Tetragonal BaSrLa4Mg2O10 from first principles

BaSrLa4Mg2O10 was derived from BaLa2ZnO5 (I4/mcm) by replacing 50% of the Ba by Sr in an ordered pattern, then replacing Zn by Mg.

r2SCAN: meta-GGA DFT (our DFT code), gave the structure
HSE06: hybrid DFT (VASP), at the r2SCAN geometry
PBEsol: plane-wave DFT (our DFT code), relaxed for itself

Computing times, on virtual CPUs of a shared AMD EPYC server
Method | k-points | One run
r2SCAN (our DFT code) | 4×4×4 | 61 s on 1 CPU
PBEsol (our DFT code) | 4×4×4 | 38 s on 1 CPU
r2SCAN+D3(BJ)-ATM (our DFT code) | 4×4×4 | 31 s on 1 CPU
TASK (VASP) | 4×4×4 | not given
HSE06 (VASP) | 2×2×2 | not given
HISS (our DFT code) | 2×2×2 | 53 s on 1 CPU
One run is the wall time to compute the 18-atom cell from scratch, at fixed geometry with those k-points, plus any analysis of its bands, orbitals and charges, which differs between methods.

A static permittivity above about 25 can be sensitive to the pseudopotential for Ba. Programs then differ by 10 to 40%, and two that agree can share an error.

Property | r2SCAN | HSE06 | PBEsol
Band gap (eV) | 4.03 | 5.05 | 3.43
Formation energy (eV/atom) | −3.291 | n/a | −3.083
Volume per atom (Å³) | 15.18 | n/a | 14.84
Mean static permittivity | 55.7 | n/a | n/a
Bulk modulus (GPa) | n/a | n/a | 112
Harmonic-mean electron mass (m_e) | 0.917 | n/a | 0.838

In r2SCAN the gap is nearly direct; the valence edge is mainly O p.

At 0 K, r2SCAN finds no imaginary vibration at the zone centre, though PBEsol finds a vibration that is very soft or unstable.

data_BaSrLa4Mg2O10
_symmetry_space_group_name_H-M 'I422'
_symmetry_Int_Tables_number 97
_cell_length_a 6.875
_cell_length_b 6.875
_cell_length_c 11.558
_cell_angle_alpha 90
_cell_angle_beta 90
_cell_angle_gamma 90
loop_
_atom_site_label
_atom_site_fract_x
_atom_site_fract_y
_atom_site_fract_z
O1 0 0 0.2513
O2 0.3494 0.1425 0.1136
Mg1 0 0.5 0
Sr1 0 0 0
Ba1 0 0 0.5
La1 0.1753 0.3247 0.25